Relaxed structures: VFe2Al

Superlattices of VFe2Al and WFe2Al were built with (001) interfaces. Each has n planes of V and then n of W, and n was varied. Each stands free: its atoms and lattice relaxed, so the two kinds of layer share one in-plane lattice. The two pure crystals are given unstrained, in the same structure.

WFe2Al (Fm-3m), spin-polarized, relaxed in PBEsol (Quantum ESPRESSO):
{"group": "Fm-3m", "cell": {"a": 5.79}, "sites": [["Al", "4a", 0, 0, 0], ["Fe", "8c", 0.25, 0.25, 0.25], ["W", "4b", 0, 0, 0.5]]}
